Relaxed structures: CdTe

The amount of Nb in CdTe was varied, by putting it in place of one Cd atom in cells of 32, 16 and 8 atoms. In each cell the atoms and the lattice relaxed.

Nb substituting for Cd in CdTe (F-43m), 6.25% Nb, spin-polarized, relaxed in r2SCAN (our DFT code):
{"group": "I-43m", "cell": {"a": 13.132}, "sites": [["Cd", "6b", 0, 0, 0.5], ["Cd", "24g", 0.0002, 0.2503, 0.7497], ["Nb", "2a", 0, 0, 0], ["Te", "8c", 0.1224, 0.1224, 0.1224], ["Te", "24g", 0.125, 0.125, 0.6252]]}

Nb substituting for Cd in CdTe (F-43m), 6.25% Nb, spin-polarized, relaxed in PBEsol (VASP):
{"group": "I-43m", "cell": {"a": 12.997}, "sites": [["Cd", "6b", 0, 0, 0.5], ["Cd", "24g", 0, 0.2502, 0.7498], ["Nb", "2a", 0, 0, 0], ["Te", "8c", 0.1213, 0.1213, 0.1213], ["Te", "24g", 0.1251, 0.1251, 0.6253]]}

Nb substituting for Cd in CdTe (F-43m), 12.5% Nb, spin-polarized, relaxed in r2SCAN (our DFT code):
{"group": "F-43m", "cell": {"a": 13.123}, "sites": [["Cd", "4b", 0, 0, 0.5], ["Cd", "24g", 0.0005, 0.25, 0.75], ["Nb", "4a", 0, 0, 0], ["Te", "16e", 0.1224, 0.1224, 0.1224], ["Te", "16e", 0.1249, 0.1249, 0.6249]]}

Nb substituting for Cd in CdTe (F-43m), 12.5% Nb, spin-polarized, relaxed in PBEsol (VASP):
{"group": "F-43m", "cell": {"a": 12.985}, "sites": [["Cd", "4b", 0, 0, 0.5], ["Cd", "24g", 0.0004, 0.25, 0.75], ["Nb", "4a", 0, 0, 0], ["Te", "16e", 0.1216, 0.1216, 0.1216], ["Te", "16e", 0.1248, 0.1248, 0.6248]]}

Nb substituting for Cd in CdTe (F-43m), 25% Nb, spin-polarized, relaxed in r2SCAN (our DFT code):
{"group": "P-43m", "cell": {"a": 6.558}, "sites": [["Cd", "3c", 0, 0.5, 0.5], ["Nb", "1a", 0, 0, 0], ["Te", "4e", 0.245, 0.245, 0.755]]}

Nb substituting for Cd in CdTe (F-43m), 25% Nb, spin-polarized, relaxed in PBEsol (VASP):
{"group": "P-43m", "cell": {"a": 6.481}, "sites": [["Cd", "3c", 0, 0.5, 0.5], ["Nb", "1a", 0, 0, 0], ["Te", "4e", 0.2425, 0.2425, 0.7575]]}

Nb substituting for Cd in CdTe (F-43m), 25% Nb, spin-polarized, relaxed in MS2 (GPAW):
{"group": "P-43m", "cell": {"a": 6.492}, "sites": [["Cd", "3c", 0, 0.5, 0.5], ["Nb", "1a", 0, 0, 0], ["Te", "4e", 0.2459, 0.2459, 0.7541]]}
